Relaxed structures: Hf2ZrTiO8

In Hf2ZrTiO8, every Ti atom was replaced by Si or Ge. Each began in the structure of Hf2ZrTiO8, and the atoms and the lattice relaxed within its symmetry.

Hf2ZrTiO8 (R3m), unstable to distortion according to a learned potential, relaxed in r2SCAN+D3(BJ):
{"group": "R3m", "cell": {"a": 3.546, "c": 34.275}, "sites": [["Hf", "3a", 0, 0, 0.5029], ["Hf", "3a", 0, 0, 0.7503], ["O", "3a", 0, 0, 0.0622], ["O", "3a", 0, 0, 0.1909], ["O", "3a", 0, 0, 0.3086], ["O", "3a", 0, 0, 0.4385], ["O", "3a", 0, 0, 0.5654], ["O", "3a", 0, 0, 0.6858], ["O", "3a", 0, 0, 0.8147], ["O", "3a", 0, 0, 0.934], ["Ti", "3a", 0, 0, 0.2497], ["Zr", "3a", 0, 0, 0.997]]}

Hf2ZrSiO8 (R3m), unstable to distortion according to a learned potential, relaxed in r2SCAN:
{"group": "R3m", "cell": {"a": 3.574, "c": 32.956}, "sites": [["Hf", "3a", 0, 0, 0.2498], ["Hf", "3a", 0, 0, 0.4935], ["O", "3a", 0, 0, 0.0697], ["O", "3a", 0, 0, 0.1821], ["O", "3a", 0, 0, 0.3173], ["O", "3a", 0, 0, 0.4307], ["O", "3a", 0, 0, 0.5608], ["O", "3a", 0, 0, 0.6975], ["O", "3a", 0, 0, 0.8032], ["O", "3a", 0, 0, 0.9382], ["Si", "3a", 0, 0, 0.7503], ["Zr", "3a", 0, 0, 0.0069]]}

Hf2ZrSiO8 (R3m), unstable to distortion according to a learned potential, relaxed in PBE:
{"group": "R3m", "cell": {"a": 3.598, "c": 33.285}, "sites": [["Hf", "3a", 0, 0, 0.25], ["Hf", "3a", 0, 0, 0.4937], ["O", "3a", 0, 0, 0.0692], ["O", "3a", 0, 0, 0.1822], ["O", "3a", 0, 0, 0.3173], ["O", "3a", 0, 0, 0.4309], ["O", "3a", 0, 0, 0.5609], ["O", "3a", 0, 0, 0.6972], ["O", "3a", 0, 0, 0.8033], ["O", "3a", 0, 0, 0.9383], ["Si", "3a", 0, 0, 0.7502], ["Zr", "3a", 0, 0, 0.0068]]}

Hf2ZrGeO8 (R3m), unstable to distortion according to a learned potential, relaxed in r2SCAN:
{"group": "R3m", "cell": {"a": 3.557, "c": 34.183}, "sites": [["Ge", "3a", 0, 0, 0.2497], ["Hf", "3a", 0, 0, 0.5035], ["Hf", "3a", 0, 0, 0.7503], ["O", "3a", 0, 0, 0.0622], ["O", "3a", 0, 0, 0.1926], ["O", "3a", 0, 0, 0.3068], ["O", "3a", 0, 0, 0.4386], ["O", "3a", 0, 0, 0.566], ["O", "3a", 0, 0, 0.6853], ["O", "3a", 0, 0, 0.8153], ["O", "3a", 0, 0, 0.9335], ["Zr", "3a", 0, 0, 0.9963]]}

Hf2ZrGeO8 (R3m), unstable to distortion according to a learned potential, relaxed in PBE:
{"group": "R3m", "cell": {"a": 3.576, "c": 34.747}, "sites": [["Ge", "3a", 0, 0, 0.2497], ["Hf", "3a", 0, 0, 0.5029], ["Hf", "3a", 0, 0, 0.7501], ["O", "3a", 0, 0, 0.0621], ["O", "3a", 0, 0, 0.1918], ["O", "3a", 0, 0, 0.3078], ["O", "3a", 0, 0, 0.4385], ["O", "3a", 0, 0, 0.5654], ["O", "3a", 0, 0, 0.6857], ["O", "3a", 0, 0, 0.8147], ["O", "3a", 0, 0, 0.9343], ["Zr", "3a", 0, 0, 0.9969]]}

Hf2ZrGeO8 (R3m), unstable to distortion according to a learned potential, relaxed in r2SCAN+D3(BJ):
{"group": "R3m", "cell": {"a": 3.549, "c": 34.106}, "sites": [["Ge", "3a", 0, 0, 0.7503], ["Hf", "3a", 0, 0, 0.2497], ["Hf", "3a", 0, 0, 0.4965], ["O", "3a", 0, 0, 0.0665], ["O", "3a", 0, 0, 0.1848], ["O", "3a", 0, 0, 0.3147], ["O", "3a", 0, 0, 0.434], ["O", "3a", 0, 0, 0.5613], ["O", "3a", 0, 0, 0.6932], ["O", "3a", 0, 0, 0.8074], ["O", "3a", 0, 0, 0.9378], ["Zr", "3a", 0, 0, 0.0037]]}

Hf2ZrSiO8 (R3m), held on the lattice of Hf2ZrTiO8, relaxed in r2SCAN:
{"group": "R3m", "cell": {"a": 3.555, "c": 34.358}, "sites": [["Hf", "3a", 0, 0, 0.507], ["Hf", "3a", 0, 0, 0.7503], ["O", "3a", 0, 0, 0.0615], ["O", "3a", 0, 0, 0.1976], ["O", "3a", 0, 0, 0.3016], ["O", "3a", 0, 0, 0.4397], ["O", "3a", 0, 0, 0.5683], ["O", "3a", 0, 0, 0.6824], ["O", "3a", 0, 0, 0.8182], ["O", "3a", 0, 0, 0.9313], ["Si", "3a", 0, 0, 0.2496], ["Zr", "3a", 0, 0, 0.9925]]}

Hf2ZrSiO8 (R3m), held on the lattice of Hf2ZrTiO8, relaxed in PBE:
{"group": "R3m", "cell": {"a": 3.581, "c": 34.583}, "sites": [["Hf", "3a", 0, 0, 0.2499], ["Hf", "3a", 0, 0, 0.4932], ["O", "3a", 0, 0, 0.0684], ["O", "3a", 0, 0, 0.182], ["O", "3a", 0, 0, 0.3176], ["O", "3a", 0, 0, 0.4318], ["O", "3a", 0, 0, 0.5604], ["O", "3a", 0, 0, 0.698], ["O", "3a", 0, 0, 0.8026], ["O", "3a", 0, 0, 0.9385], ["Si", "3a", 0, 0, 0.7503], ["Zr", "3a", 0, 0, 0.0073]]}
